Relaxed structures: Ca2Zn3

Films of Ca2Zn3 with (100) faces were cut to different thicknesses. Each has the bulk's composition, and bare surfaces. The in-plane lattice was held at the bulk's, and all atoms relaxed.

Ca2Zn3 (P4/mbm), relaxed in PBEsol (VASP):
{"group": "P4/mbm", "cell": {"a": 7.036, "c": 4.527}, "sites": [["Ca", "4g", 0.1803, 0.6803, 0], ["Zn", "2b", 0, 0, 0.5], ["Zn", "4h", 0.125, 0.375, 0.5]]}

The (100) surface of Ca2Zn3 (P4/mbm), 7.0 Å film, relaxed in r2SCAN (VASP):
10
Lattice="7.1202 0 0 0 4.5695 0 0 0 19.0542" pbc="T T F"
Ca 5.586 0 6.6
Zn 2.207 2.285 6.945
Zn 7.016 2.285 8.25
Zn 4.415 2.285 8.331
Ca 2.137 0 8.879
Ca 5.697 0 10.175
Zn 0.855 2.285 10.723
Zn 3.456 2.285 10.805
Zn 5.767 2.285 12.109
Ca 2.026 0 12.454

The (100) surface of Ca2Zn3 (P4/mbm), 7.0 Å film, relaxed in PBEsol (VASP):
10
Lattice="7.036 0 0 0 4.5264 0 0 0 19.0542" pbc="T T F"
Ca 5.493 0 6.62
Zn 2.19 2.263 6.943
Zn 6.941 2.263 8.248
Zn 4.366 2.263 8.358
Ca 2.118 0 8.883
Ca 5.636 0 10.171
Zn 0.848 2.263 10.697
Zn 3.423 2.263 10.806
Zn 5.708 2.263 12.111
Ca 1.975 0 12.434

The (100) surface of Ca2Zn3 (P4/mbm), 10.6 Å film, relaxed in r2SCAN (VASP):
15
Lattice="7.1202 0 0 0 4.5695 0 0 0 22.5719" pbc="T T F"
Ca 6.004 0 6.381
Zn 2.207 2.285 6.788
Zn 4.519 2.285 7.947
Zn 0.005 2.285 8.084
Ca 2.333 0 8.798
Ca 5.742 0 9.985
Zn 0.994 2.285 10.444
Zn 3.56 2.285 11.286
Zn 6.126 2.285 12.128
Ca 1.379 0 12.587
Ca 4.787 0 13.774
Zn 7.115 2.285 14.488
Zn 2.601 2.285 14.624
Zn 4.913 2.285 15.784
Ca 1.117 0 16.191

The (100) surface of Ca2Zn3 (P4/mbm), 10.6 Å film, relaxed in PBEsol (VASP):
15
Lattice="7.036 0 0 0 4.5264 0 0 0 22.5719" pbc="T T F"
Ca 5.534 0 6.501
Zn 2.286 2.263 6.853
Zn 0.003 2.263 8.072
Zn 4.435 2.263 8.238
Ca 2.255 0 8.835
Ca 5.666 0 10.042
Zn 0.974 2.263 10.45
Zn 3.518 2.263 11.286
Zn 6.062 2.263 12.122
Ca 1.37 0 12.53
Ca 4.781 0 13.737
Zn 2.601 2.263 14.334
Zn 7.033 2.263 14.5
Zn 4.75 2.263 15.719
Ca 1.502 0 16.07

The (100) surface of Ca2Zn3 (P4/mbm), 14.1 Å film, relaxed in r2SCAN (VASP):
20
Lattice="7.1202 0 0 0 4.5695 0 0 0 26.0896" pbc="T T F"
Ca 5.985 0 6.321
Zn 2.084 2.285 6.728
Zn 4.411 2.285 7.868
Zn 7.024 2.285 8.05
Ca 2.25 0 8.717
Ca 5.632 0 9.914
Zn 0.947 2.285 10.371
Zn 3.435 2.285 11.351
Zn 6.154 2.285 12.054
Ca 1.24 0 12.51
Ca 4.8 0 13.579
Zn 2.594 2.285 14.036
Zn 6.995 2.285 14.739
Zn 4.507 2.285 15.719
Ca 2.072 0 16.175
Ca 5.81 0 17.372
Zn 3.464 2.285 18.04
Zn 0.851 2.285 18.222
Zn 5.644 2.285 19.361
Ca 2.425 0 19.768

The (100) surface of Ca2Zn3 (P4/mbm), 14.1 Å film, relaxed in PBEsol (VASP):
20
Lattice="7.036 0 0 0 4.5264 0 0 0 26.0896" pbc="T T F"
Ca 5.509 0 6.493
Zn 2.223 2.263 6.831
Zn 6.984 2.263 8.073
Zn 4.37 2.263 8.233
Ca 2.207 0 8.807
Ca 5.616 0 10.012
Zn 0.955 2.263 10.423
Zn 3.458 2.263 11.288
Zn 6.116 2.263 12.111
Ca 1.262 0 12.514
Ca 4.78 0 13.575
Zn 2.598 2.263 13.978
Zn 6.976 2.263 14.802
Zn 4.473 2.263 15.666
Ca 2.098 0 16.078
Ca 5.725 0 17.283
Zn 0.852 2.263 17.856
Zn 3.466 2.263 18.017
Zn 5.741 2.263 19.258
Ca 1.991 0 19.597
